Relaxed structures: Pd2Cu2Sn

In Pd2Cu2Sn, one Pd atom in 12 was replaced by Ni, Zn or Pt. All runs used one cell of 30 atoms, in which the atoms and the lattice relaxed.

Pd2Cu2Sn (C2/m), relaxed in r2SCAN:
{"group": "C2/m", "cell": {"a": 8.077, "b": 4.016, "c": 5.798, "beta": 128.24}, "sites": [["Cu", "4i", 0.1865, 0, 0.5804], ["Pd", "4i", 0.0932, 0.5, 0.7966], ["Sn", "2a", 0, 0, 0]]}

Pd2Cu2Sn (C2/m), relaxed in PBEsol:
{"group": "C2/m", "cell": {"a": 8.041, "b": 3.986, "c": 5.775, "beta": 128.39}, "sites": [["Cu", "4i", 0.1867, 0, 0.5812], ["Pd", "4i", 0.0933, 0.5, 0.796], ["Sn", "2a", 0, 0, 0]]}

Pd2Cu2Sn (C2/m), relaxed in HSEsol:
{"group": "C2/m", "cell": {"a": 7.988, "b": 4.027, "c": 5.691, "beta": 127.89}, "sites": [["Cu", "4i", 0.1873, 0, 0.5833], ["Pd", "4i", 0.0945, 0.5, 0.8019], ["Sn", "2a", 0, 0, 0]]}

Pd2Cu2Sn (C2/m), relaxed in HSE06:
{"group": "C2/m", "cell": {"a": 8.069, "b": 4.073, "c": 5.756, "beta": 127.72}, "sites": [["Cu", "4i", 0.1875, 0, 0.5835], ["Pd", "4i", 0.0947, 0.5, 0.8024], ["Sn", "2a", 0, 0, 0]]}

Ni substituting for Pd in Pd2Cu2Sn (C2/m), 1 in 12, relaxed in r2SCAN:
30
Lattice="0.4864 6.0135 4.5379 0.4864 -6.0135 4.5379 8.0283 0 -0.0286" pbc="T T T"
Sn 0.06 0 0.075
Ni 2.524 0 0.928
Cu 1.072 -1.969 1.85
Cu 1.072 1.969 1.85
Cu 4.963 0 1.89
Cu 3.455 -2.009 2.619
Cu 3.455 2.009 2.619
Cu 7.413 0 2.651
Pd 1.976 0 3.511
Pd 1.969 -4.032 3.604
Pd 5.914 -2.056 3.636
Pd 5.914 2.056 3.636
Pd 1.969 4.032 3.604
Sn 0.484 -2.007 4.489
Sn 4.502 0 4.543
Sn 0.484 2.007 4.489
Sn 4.475 -4.108 4.567
Sn 4.475 4.108 4.567
Pd 3.036 -2.008 5.427
Pd 7.061 0 5.416
Pd 3.036 2.008 5.427
Pd 7.045 -4.014 5.465
Pd 7.045 4.014 5.465
Cu 5.533 -1.994 6.446
Cu 1.525 0 6.443
Cu 5.533 1.994 6.446
Cu 7.992 -2.024 7.122
Cu 7.992 2.024 7.122
Cu 3.968 0 7.195
Pd 6.547 0 8.111

Ni substituting for Pd in Pd2Cu2Sn (C2/m), 1 in 12, relaxed in PBEsol:
30
Lattice="0.4773 5.9655 4.5112 0.4773 -5.9655 4.5112 7.9956 0 -0.041" pbc="T T T"
Sn 0.056 0 0.069
Ni 2.508 0 0.924
Cu 1.063 -1.956 1.838
Cu 1.063 1.956 1.838
Cu 4.949 0 1.867
Cu 3.437 -1.994 2.601
Cu 7.382 0 2.624
Cu 3.437 1.994 2.601
Pd 1.965 0 3.492
Pd 1.958 -3.998 3.578
Pd 5.891 -2.036 3.601
Pd 5.891 2.036 3.601
Pd 1.958 3.998 3.578
Sn 4.451 -4.072 4.532
Sn 0.475 -1.989 4.467
Sn 4.476 0 4.507
Sn 0.475 1.989 4.467
Sn 4.451 4.072 4.532
Pd 7.005 -3.982 5.423
Pd 3.013 -1.992 5.395
Pd 7.017 0 5.379
Pd 3.013 1.992 5.395
Pd 7.005 3.982 5.423
Cu 5.503 -1.979 6.396
Cu 1.51 0 6.4
Cu 5.503 1.979 6.396
Cu 7.945 -2.007 7.075
Cu 3.938 0 7.144
Cu 7.945 2.007 7.075
Pd 6.504 0 8.054

Ni substituting for Pd in Pd2Cu2Sn (C2/m), 1 in 12, relaxed in HSEsol:
30
Lattice="0.5118 6.0255 4.4845 0.5118 -6.0255 4.4845 7.9339 0 0.0267" pbc="T T T"
Sn 0.063 0 0.067
Ni 2.508 0 0.877
Cu 1.078 -1.965 1.826
Cu 1.078 1.965 1.826
Cu 4.92 0 1.888
Cu 3.435 -2.022 2.628
Cu 3.435 2.022 2.628
Cu 7.342 0 2.672
Pd 1.98 0 3.496
Pd 1.958 -4.033 3.589
Pd 1.958 4.033 3.589
Pd 5.868 -2.056 3.656
Pd 5.868 2.056 3.656
Sn 0.51 -2.001 4.437
Sn 0.51 2.001 4.437
Sn 4.451 -4.112 4.546
Sn 4.479 0 4.52
Sn 4.451 4.112 4.546
Pd 7.011 -4.019 5.419
Pd 3.041 -2.015 5.358
Pd 7.011 0 5.388
Pd 3.041 2.015 5.358
Pd 7.011 4.019 5.419
Cu 5.512 -2.001 6.398
Cu 1.557 0 6.351
Cu 5.512 2.001 6.398
Cu 7.941 -2.029 7.102
Cu 3.965 0 7.149
Cu 7.941 2.029 7.102
Pd 6.513 0 8.088

Ni substituting for Pd in Pd2Cu2Sn (C2/m), 1 in 12, relaxed in HSE06:
30
Lattice="0.5218 6.0947 4.546 0.5218 -6.0947 4.546 8.0173 0 0.0352" pbc="T T T"
Sn 0.061 0 0.066
Ni 2.537 0 0.886
Cu 1.09 -1.986 1.851
Cu 4.971 0 1.917
Cu 1.09 1.986 1.851
Cu 3.475 -2.045 2.668
Cu 7.423 0 2.717
Cu 3.475 2.045 2.668
Pd 2.004 0 3.549
Pd 1.982 -4.081 3.644
Pd 1.982 4.081 3.644
Pd 5.934 -2.079 3.714
Pd 5.934 2.079 3.714
Sn 0.52 -2.026 4.498
Sn 0.52 2.026 4.498
Sn 4.503 -4.156 4.611
Sn 4.531 0 4.586
Sn 4.503 4.156 4.611
Pd 3.078 -2.038 5.433
Pd 3.078 2.038 5.433
Pd 7.09 -4.066 5.498
Pd 7.092 0 5.465
Pd 7.09 4.066 5.498
Cu 1.579 0 6.439
Cu 5.577 -2.024 6.488
Cu 5.577 2.024 6.488
Cu 8.034 -2.053 7.208
Cu 8.034 2.053 7.208
Cu 4.014 0 7.253
Pd 6.589 0 8.206

Zn substituting for Pd in Pd2Cu2Sn (C2/m), 1 in 12, relaxed in r2SCAN:
30
Lattice="0.4986 6.1069 4.517 0.4986 -6.1069 4.517 8.0329 0 -0.0063" pbc="T T T"
Zn 2.443 0 1.073
Cu 1.042 -2.051 1.887
Cu 4.988 0 1.853
Cu 1.042 2.051 1.887
Cu 3.457 -2.082 2.632
Cu 7.507 0 2.567
Cu 3.457 2.082 2.632
Pd 5.986 -1.993 3.569
Pd 2.016 0 3.563
Pd 5.986 1.993 3.569
Pd 2.003 -4.15 3.698
Pd 2.003 4.15 3.698
Sn 4.549 -4.024 4.529
Sn 0.519 -2.033 4.482
Sn 4.537 0 4.543
Sn 0.519 2.033 4.482
Sn 4.549 4.024 4.529
Pd 7.089 -4.046 5.406
Pd 7.1 0 5.421
Pd 7.089 4.046 5.406
Pd 3.04 -2.02 5.46
Pd 3.04 2.02 5.46
Cu 5.573 -2.033 6.401
Cu 1.554 0 6.374
Cu 5.573 2.033 6.401
Cu 8.01 -2.03 7.124
Cu 3.95 0 7.144
Cu 8.01 2.03 7.124
Pd 6.392 0 8.098
Sn 8.908 0 8.924

Zn substituting for Pd in Pd2Cu2Sn (C2/m), 1 in 12, relaxed in PBEsol:
30
Lattice="0.4847 6.0488 4.4929 0.4847 -6.0488 4.4929 8.009 0 -0.0284" pbc="T T T"
Zn 2.437 0 1.061
Cu 4.977 0 1.825
Cu 1.035 -2.031 1.873
Cu 1.035 2.031 1.873
Cu 7.475 0 2.543
Cu 3.44 -2.062 2.612
Cu 3.44 2.062 2.612
Pd 5.961 -1.978 3.534
Pd 1.998 0 3.543
Pd 5.961 1.978 3.534
Pd 1.988 -4.107 3.663
Pd 1.988 4.107 3.663
Sn 4.522 -3.991 4.491
Sn 0.503 -2.014 4.46
Sn 4.509 0 4.502
Sn 0.503 2.014 4.46
Sn 4.522 3.991 4.491
Pd 7.048 -4.009 5.366
Pd 3.014 -2.004 5.423
Pd 7.059 0 5.376
Pd 3.014 2.004 5.423
Pd 7.048 4.009 5.366
Cu 5.539 -2.012 6.349
Cu 1.531 0 6.34
Cu 5.539 2.012 6.349
Cu 7.962 -2.01 7.071
Cu 3.921 0 7.095
Cu 7.962 2.01 7.071
Pd 6.36 0 8.035
Sn 8.863 0 8.863

Zn substituting for Pd in Pd2Cu2Sn (C2/m), 1 in 12, relaxed in HSEsol:
30
Lattice="0.5331 6.1361 4.4674 0.5331 -6.1361 4.4674 7.9235 0 0.0671" pbc="T T T"
Zn 2.416 0 1.062
Cu 1.038 -2.065 1.876
Cu 4.951 0 1.874
Cu 1.038 2.065 1.876
Cu 3.435 -2.098 2.642
Cu 7.443 0 2.611
Cu 3.435 2.098 2.642
Pd 5.943 -1.992 3.596
Pd 2.028 0 3.554
Pd 5.943 1.992 3.596
Pd 2 -4.167 3.7
Pd 2 4.167 3.7
Sn 0.559 -2.042 4.444
Sn 0.559 2.042 4.444
Sn 4.534 -4.029 4.502
Sn 4.518 0 4.541
Sn 4.534 4.029 4.502
Pd 7.039 -4.064 5.378
Pd 3.054 -2.032 5.406
Pd 7.062 0 5.392
Pd 3.054 2.032 5.406
Pd 7.039 4.064 5.378
Cu 1.594 0 6.292
Cu 5.559 -2.034 6.356
Cu 5.559 2.034 6.356
Cu 7.963 -2.04 7.125
Cu 3.946 0 7.125
Cu 7.963 2.04 7.125
Pd 6.361 0 8.078
Sn 8.849 0 8.885

Zn substituting for Pd in Pd2Cu2Sn (C2/m), 1 in 12, relaxed in HSE06:
30
Lattice="0.545 6.2007 4.5354 0.545 -6.2007 4.5354 8.0084 0 0.0789" pbc="T T T"
Zn 2.438 0 1.091
Cu 1.049 -2.093 1.906
Cu 5.01 0 1.909
Cu 1.049 2.093 1.906
Cu 3.475 -2.123 2.69
Cu 7.532 0 2.655
Cu 3.475 2.123 2.69
Pd 2.053 0 3.613
Pd 6.016 -2.009 3.657
Pd 6.016 2.009 3.657
Pd 2.029 -4.219 3.765
Pd 2.029 4.219 3.765
Sn 0.573 -2.065 4.512
Sn 0.573 2.065 4.512
Sn 4.592 -4.064 4.576
Sn 4.575 0 4.614
Sn 4.592 4.064 4.576
Pd 7.123 -4.106 5.467
Pd 3.094 -2.053 5.49
Pd 7.144 0 5.485
Pd 3.094 2.053 5.49
Pd 7.123 4.106 5.467
Cu 1.617 0 6.384
Cu 5.626 -2.058 6.459
Cu 5.626 2.058 6.459
Cu 8.057 -2.059 7.244
Cu 4 0 7.229
Cu 8.057 2.059 7.244
Pd 6.432 0 8.213
Sn 8.945 0 9.02

Pt substituting for Pd in Pd2Cu2Sn (C2/m), 1 in 12, relaxed in r2SCAN:
30
Lattice="0.4778 6.0168 4.5658 0.4778 -6.0168 4.5658 8.0731 0 -0.0497" pbc="T T T"
Pt 2.554 0 0.951
Cu 1.035 -2.006 1.916
Cu 5.067 0 1.901
Cu 1.035 2.006 1.916
Cu 3.475 -1.993 2.626
Cu 7.497 0 2.612
Cu 3.475 1.993 2.626
Pd 1.957 -4.01 3.613
Pd 5.985 -2.01 3.608
Pd 5.985 2.01 3.608
Pd 1.957 4.01 3.613
Pd 1.936 0 3.653
Sn 4.516 -4.024 4.526
Sn 8.548 -2.023 4.52
Sn 8.548 2.023 4.52
Sn 4.516 4.024 4.526
Sn 4.517 0 4.56
Pd 7.087 0 5.437
Pd 7.065 -4.026 5.461
Pd 3.045 -2.013 5.474
Pd 3.045 2.013 5.474
Pd 7.065 4.026 5.461
Cu 5.554 -2.007 6.448
Cu 5.554 2.007 6.448
Cu 1.519 0 6.469
Cu 7.997 -2.018 7.163
Cu 3.958 0 7.209
Cu 7.997 2.018 7.163
Pd 6.498 0 8.137
Sn 0.963 0 9.13

Pt substituting for Pd in Pd2Cu2Sn (C2/m), 1 in 12, relaxed in PBEsol:
30
Lattice="0.4669 5.9723 4.5312 0.4669 -5.9723 4.5312 8.0446 0 -0.0656" pbc="T T T"
Pt 2.542 0 0.938
Cu 1.03 -1.993 1.896
Cu 5.05 0 1.869
Cu 1.03 1.993 1.896
Cu 3.455 -1.981 2.604
Cu 7.468 0 2.578
Cu 3.455 1.981 2.604
Pd 1.944 -3.981 3.586
Pd 5.963 -1.992 3.564
Pd 1.928 0 3.616
Pd 5.963 1.992 3.564
Pd 1.944 3.981 3.586
Sn 4.492 -3.987 4.483
Sn 8.509 -2.004 4.47
Sn 4.491 0 4.514
Sn 8.509 2.004 4.47
Sn 4.492 3.987 4.483
Pd 7.028 -3.993 5.406
Pd 3.019 -1.996 5.433
Pd 7.046 0 5.389
Pd 3.019 1.996 5.433
Pd 7.028 3.993 5.406
Cu 5.523 -1.992 6.384
Cu 1.502 0 6.415
Cu 5.523 1.992 6.384
Cu 7.95 -2 7.1
Cu 7.95 2 7.1
Cu 3.925 0 7.152
Pd 6.451 0 8.069
Sn 0.934 0 9.056

Pt substituting for Pd in Pd2Cu2Sn (C2/m), 1 in 12, relaxed in HSEsol:
30
Lattice="0.5045 6.0291 4.5095 0.5045 -6.0291 4.5095 7.9781 0 0.008" pbc="T T T"
Sn 0.004 0 0
Pt 2.541 0 0.918
Cu 1.041 -2.011 1.885
Cu 5.027 0 1.894
Cu 1.041 2.011 1.885
Cu 3.449 -1.997 2.627
Cu 7.428 0 2.64
Cu 3.449 1.997 2.627
Pd 1.952 -4.016 3.608
Pd 5.938 -2.012 3.624
Pd 1.94 0 3.624
Pd 5.938 2.012 3.624
Pd 1.952 4.016 3.608
Sn 4.496 -4.022 4.503
Sn 8.481 -2.018 4.519
Sn 4.494 0 4.529
Sn 8.481 2.018 4.519
Sn 4.496 4.022 4.503
Pd 7.03 -4.028 5.413
Pd 3.049 -2.012 5.406
Pd 7.042 0 5.402
Pd 3.049 2.012 5.406
Pd 7.03 4.028 5.413
Cu 5.536 -2.012 6.393
Cu 1.548 0 6.385
Cu 5.536 2.012 6.393
Cu 7.949 -2.02 7.141
Cu 7.949 2.02 7.141
Cu 3.957 0 7.158
Pd 6.466 0 8.111

Pt substituting for Pd in Pd2Cu2Sn (C2/m), 1 in 12, relaxed in HSE06:
30
Lattice="0.5154 6.0932 4.5794 0.5154 -6.0932 4.5794 8.0545 0 0.0186" pbc="T T T"
Sn 0.009 0 0.004
Pt 2.565 0 0.936
Cu 1.053 -2.031 1.914
Cu 5.072 0 1.931
Cu 1.053 2.031 1.914
Cu 3.486 -2.016 2.672
Cu 7.5 0 2.694
Cu 3.486 2.016 2.672
Pd 1.977 -4.059 3.664
Pd 5.997 -2.037 3.69
Pd 1.964 0 3.682
Pd 5.997 2.037 3.69
Pd 1.977 4.059 3.664
Sn 4.544 -4.071 4.579
Sn 8.568 -2.041 4.599
Sn 4.543 0 4.607
Sn 8.568 2.041 4.599
Sn 4.544 4.071 4.579
Pd 7.104 -4.073 5.507
Pd 3.086 -2.034 5.491
Pd 7.117 0 5.491
Pd 3.086 2.034 5.491
Pd 7.104 4.073 5.507
Cu 5.596 -2.033 6.499
Cu 1.571 0 6.484
Cu 5.596 2.033 6.499
Cu 8.038 -2.043 7.26
Cu 4.007 0 7.274
Cu 8.038 2.043 7.26
Pd 6.547 0 8.241
